Computed properties of SnIr2O6 (C2/m)

This crystal was built from SnPt2O6 (C2/m) by replacing Pt by Ir.

How was it computed?
The geometry is from r2SCAN+D3(BJ) (VASP, 520 eV cutoff) under symmetry constraints. Values from rev-vdW-DF2 (VASP) follow a separate relaxation.

Computing times, on virtual CPUs of a shared Intel Xeon server
Method | k-points | One run
r2SCAN+D3(BJ) (VASP) | 11×6×11 | not given
r2SCAN+D3(BJ) (GPAW) | 11×6×11 | 24 min on 8 CPUs
rev-vdW-DF2 (VASP) | 11×6×11 | not given
r2SCAN+rVV10 (VASP) | 11×6×11 | not given
TASK (VASP) | 11×6×11 | not given
HSE06+D3(BJ) (VASP) | 6×4×6 | not given
One run is the wall time to compute the 9-atom cell from scratch, at fixed geometry with those k-points, plus any analysis of its bands, orbitals and charges, which differs between methods.

The density of states is a broadened average over interpolated bands, and can be 20% or more from the value at the Fermi level itself.

Where are the atoms?
The crystal is monoclinic (C2/m). Its primitive cell in POSCAR format:
SnIr2O6
1.0
0 3.174 0
5.6189 0 -0.0331
-0.2045 -1.587 -6.1572
O Sn Ir
6 1 2
Direct
0.1653 0.1087 0.3307
0.8347 0.8913 0.6693
0.1781 0.5549 0.3562
0.8219 0.4451 0.6438
0.4941 0.7573 0.9881
0.5059 0.2427 0.0119
0 0 0
0.334 0.6665 0.6679
0.666 0.3335 0.3321

What does the calculation predict?
Method | Formation energy (eV/atom) | Volume per atom (Å³) | Density of states within 0.4 eV of E_F (states/eV per atom)
r2SCAN+D3(BJ) | −0.981 | 12.20 | 0.55
rev-vdW-DF2 | −0.985 | 12.50 | 0.59

It has no band gap in r2SCAN+D3(BJ), and the states at the Fermi level are mainly Ir d and O p. Local-orbital LDA in the program SIESTA has no result, as it relaxes the crystal to another structure.